Cubic Eu6Ni16Si7 from first principles

The starting structure is that of Y6Ni16Si7 (Fm-3m), with Y replaced by Eu.

VASP relaxed the atoms and the lattice in PBE+U, with PBE PAW potentials (Si, Ni_pv, Eu), a 520 eV cutoff, Gaussian smearing of 0.1 eV, U = 6 eV on Eu f and 4×4×4 k-points along the computed cell's own vectors. The spins are collinear and spin–orbit coupling is left out, so no moment has an orbital part. An atom's moment is the part within a sphere round it, so the atoms' moments needn't add up to the cell's. In a test, a search of spin orders like the one below ended with antiparallel spins for three in four known antiferromagnets, and with parallel ones for seven in eight ferromagnets.

Computing times, on virtual CPUs of a shared server
Method | k-points | Work | Runs | Total CPU time
PBE+U (VASP) | 4×4×4 | 1 cell of 29 atoms, relaxed | 4 | 33 h
A total includes any relaxation, mostly from another method's geometry, and further runs for band edges, spin states, other properties or references, whose cells and meshes can differ.

The PBE+U formation energy is against the pure elements, each relaxed by the same method, and has no fitted corrections. In a test on known compounds, such values lay typically 0.05 eV per atom from measured enthalpies, and over 0.18 in one case of ten. It doesn't show whether the crystal is stable against other compounds.

Net spin moment of the 29-atom cell: PBE+U gives 44.30 μB
Formation energy: PBE+U gives −0.361 eV/atom
Volume: PBE+U gives 14.64 Å³ per atom

In PBE+U the state given has parallel spins, and no gap or one of under 0.1 eV. Its spins started with sizes of 1.5 μB on Ni and 7 μB on Eu. The crystal was first relaxed from a start with the spin of Eu opposed to those of the 3d metals, and two other patterns of signs were then tried at that geometry. The first state is the one given. The nearest other had antiparallel spins that cancel, and lay 59 meV per atom of Eu above it. An order that wasn't tried may lie lower. The relaxation kept the symmetry of the atoms and their starting spins. Any distortions of under 0.02 Å were then averaged out.

The crystal is cubic, Fm-3m (No. 225), with a = 11.931 Å. These and the sites are of the conventional cell, and the computed one has 29 atoms.

Element | Site | Position | Spin moment in PBE+U (μB)
Si | 24d | 0, 1/4, 1/4 | 0.00
Si | 4a | 0, 0, 0 | 0.00
Ni | 32f | 0.1749, 0.1749, 0.3251 | −0.01
Ni | 32f | 0.1221, 0.1221, 0.1221 | 0.09
Eu | 24e | 0, 0, 0.2950 | 6.74